Relaxed structures: Mn4Rh4BiSb3

In Mn4Rh4BiSb3, every Rh atom was replaced by Co, Ni, Pd or Pt. Each began in the structure of Mn4Rh4BiSb3, and the atoms and the lattice relaxed within its symmetry.

Mn4Rh4BiSb3 (P-43m), spin-polarized, relaxed in PBEsol:
{"group": "P-43m", "cell": {"a": 6.046}, "sites": [["Bi", "1b", 0.5, 0.5, 0.5], ["Mn", "1a", 0, 0, 0], ["Mn", "3c", 0, 0.5, 0.5], ["Rh", "4e", 0.2442, 0.2442, 0.7558], ["Sb", "3d", 0, 0, 0.5]]}

Mn4Co4BiSb3 (P-43m), spin-polarized, relaxed in r2SCAN (doubtful):
{"group": "P-43m", "cell": {"a": 5.892}, "sites": [["Bi", "1b", 0.5, 0.5, 0.5], ["Co", "4e", 0.2437, 0.2437, 0.7563], ["Mn", "1a", 0, 0, 0], ["Mn", "3c", 0, 0.5, 0.5], ["Sb", "3d", 0, 0, 0.5]]}

Mn4Ni4BiSb3 (P-43m), spin-polarized, relaxed in r2SCAN:
{"group": "P-43m", "cell": {"a": 5.932}, "sites": [["Bi", "1b", 0.5, 0.5, 0.5], ["Mn", "1a", 0, 0, 0], ["Mn", "3c", 0, 0.5, 0.5], ["Ni", "4e", 0.245, 0.245, 0.755], ["Sb", "3d", 0, 0, 0.5]]}

Mn4Ni4BiSb3 (P-43m), spin-polarized, relaxed in HSE06:
{"group": "P-43m", "cell": {"a": 5.973}, "sites": [["Bi", "1b", 0.5, 0.5, 0.5], ["Mn", "1a", 0, 0, 0], ["Mn", "3c", 0, 0.5, 0.5], ["Ni", "4e", 0.2451, 0.2451, 0.7549], ["Sb", "3d", 0, 0, 0.5]]}

Mn4Pd4BiSb3 (P-43m), spin-polarized, relaxed in r2SCAN:
{"group": "P-43m", "cell": {"a": 6.244}, "sites": [["Bi", "1b", 0.5, 0.5, 0.5], ["Mn", "1a", 0, 0, 0], ["Mn", "3c", 0, 0.5, 0.5], ["Pd", "4e", 0.2448, 0.2448, 0.7552], ["Sb", "3d", 0, 0, 0.5]]}

Mn4Pd4BiSb3 (P-43m), spin-polarized, relaxed in HSE06:
{"group": "P-43m", "cell": {"a": 6.272}, "sites": [["Bi", "1b", 0.5, 0.5, 0.5], ["Mn", "1a", 0, 0, 0], ["Mn", "3c", 0, 0.5, 0.5], ["Pd", "4e", 0.245, 0.245, 0.755], ["Sb", "3d", 0, 0, 0.5]]}

Mn4Pt4BiSb3 (P-43m), spin-polarized, relaxed in r2SCAN:
{"group": "P-43m", "cell": {"a": 6.255}, "sites": [["Bi", "1b", 0.5, 0.5, 0.5], ["Mn", "1a", 0, 0, 0], ["Mn", "3c", 0, 0.5, 0.5], ["Pt", "4e", 0.2442, 0.2442, 0.7558], ["Sb", "3d", 0, 0, 0.5]]}

Mn4Pt4BiSb3 (P-43m), spin-polarized, relaxed in HSE06:
{"group": "P-43m", "cell": {"a": 6.275}, "sites": [["Bi", "1b", 0.5, 0.5, 0.5], ["Mn", "1a", 0, 0, 0], ["Mn", "3c", 0, 0.5, 0.5], ["Pt", "4e", 0.2445, 0.2445, 0.7555], ["Sb", "3d", 0, 0, 0.5]]}

Mn4Co4BiSb3 (P-43m), held on the lattice of Mn4Rh4BiSb3, spin-polarized, relaxed in PBEsol:
{"group": "P-43m", "cell": {"a": 6.046}, "sites": [["Bi", "1b", 0.5, 0.5, 0.5], ["Co", "4e", 0.2427, 0.2427, 0.7573], ["Mn", "1a", 0, 0, 0], ["Mn", "3c", 0, 0.5, 0.5], ["Sb", "3d", 0, 0, 0.5]]}

Mn4Co4BiSb3 (P-43m), held on the lattice of Mn4Rh4BiSb3, spin-polarized, relaxed in r2SCAN (doubtful):
{"group": "P-43m", "cell": {"a": 6.14}, "sites": [["Bi", "1b", 0.5, 0.5, 0.5], ["Co", "4e", 0.2436, 0.2436, 0.7564], ["Mn", "1a", 0, 0, 0], ["Mn", "3c", 0, 0.5, 0.5], ["Sb", "3d", 0, 0, 0.5]]}
